Relaxed structures: ZnMgSeTe

One point defect at a time was put into ZnMgSeTe: Te vacancy; Mg-on-Zn antisite; Te interstitial. The perfect cell has 36 atoms. Its lattice was held, and the atoms relaxed.

ZnMgSeTe (P3m1), relaxed in PBE (VASP):
{"group": "P3m1", "cell": {"a": 4.304, "c": 7.14}, "sites": [["Mg", "1a", 0, 0, 0.4794], ["Se", "1a", 0, 0, 0.1161], ["Te", "1b", "1/3", "2/3", 0.64], ["Zn", "1b", "1/3", "2/3", 0.0128]]}

A neutral Te vacancy in ZnMgSeTe (P3m1), 36-atom cell, relaxed in PBE (VASP):
{"group": "R3m", "cell": {"a": 12.913, "c": 21.421}, "sites": [["Mg", "9b", 0.0844, 0.1688, 0.0513], ["Mg", "9b", 0.1047, 0.5524, 0.0509], ["Mg", "9b", 0.1079, 0.554, 0.3806], ["Se", "9b", 0.1088, 0.2177, 0.9289], ["Se", "9b", 0.1094, 0.5547, 0.2584], ["Se", "9b", 0.1103, 0.5551, 0.9285], ["Te", "3a", 0, 0, 0.4326], ["Te", "3a", 0, 0, 0.7648], ["Te", "18c", 0.0037, 0.3222, 0.0999], ["Zn", "3a", 0, 0, 0.2585], ["Zn", "3a", 0, 0, 0.5578], ["Zn", "3a", 0, 0, 0.8894], ["Zn", "18c", 0.0021, 0.3281, 0.8907]]}

A neutral Mg-on-Zn antisite in ZnMgSeTe (P3m1), 36-atom cell, relaxed in PBE (VASP):
{"group": "R3m", "cell": {"a": 12.913, "c": 21.421}, "sites": [["Mg", "3a", 0, 0, 0.8961], ["Mg", "9b", 0.1082, 0.5541, 0.7162], ["Mg", "9b", 0.1109, 0.5554, 0.381], ["Mg", "9b", 0.111, 0.2221, 0.382], ["Se", "9b", 0.1031, 0.5516, 0.5956], ["Se", "9b", 0.1108, 0.2216, 0.2608], ["Se", "9b", 0.1108, 0.5554, 0.2602], ["Te", "3a", 0, 0, 0.1005], ["Te", "3a", 0, 0, 0.4355], ["Te", "3a", 0, 0, 0.7662], ["Te", "18c", 0.0011, 0.3342, 0.4358], ["Zn", "3a", 0, 0, 0.2251], ["Zn", "3a", 0, 0, 0.5599], ["Zn", "18c", 0.0007, 0.3355, 0.8933]]}

A neutral Te interstitial in ZnMgSeTe (P3m1), 36-atom cell, relaxed in PBE (VASP):
37
Lattice="0 -7.4551 -7.1404 6.4563 3.7275 -7.1404 6.4563 -3.7275 7.1404" pbc="T T T"
Mg 6.487 -3.657 -10.54
Se 6.474 -3.663 -7.922
Zn 6.505 -6.136 -7.156
Zn 4.355 -2.497 -7.14
Zn 8.536 -2.318 -7.141
Zn 6.469 0.957 -7.104
Zn 2.493 -6.008 -7.033
Zn 10.53 -5.791 -7.046
Te 6.487 -6.166 -4.486
Te 10.731 -6.192 -4.469
Te 4.354 -2.441 -4.483
Te 8.63 -2.41 -4.477
Te 6.516 1.285 -4.499
Te 2.272 -6.209 -4.436
Mg 8.594 -7.495 -3.36
Mg 2.206 -3.7 -3.372
Mg 10.778 -3.686 -3.354
Mg 4.347 0.064 -3.382
Mg 4.407 -7.486 -3.31
Mg 6.5 -3.685 -3.347
Mg 8.668 0.061 -3.303
Se 11.929 -1.019 -1.312
Te 6.563 -9.854 -1.037
Se 8.693 -7.305 -0.786
Se 4.172 -7.152 -0.766
Se 10.69 -3.857 -0.772
Se 2.187 -3.659 -0.789
Se 6.477 -3.611 -0.773
Se 4.396 0.084 -0.785
Se 8.604 0.142 -0.721
Zn 6.466 -6.078 -0.116
Zn 4.323 -2.393 -0.041
Zn 8.673 -2.419 -0.032
Te 6.502 -6.386 2.465
Te 4.32 -2.457 2.577
Te 8.624 -2.504 2.591
Mg 6.44 -3.891 3.527
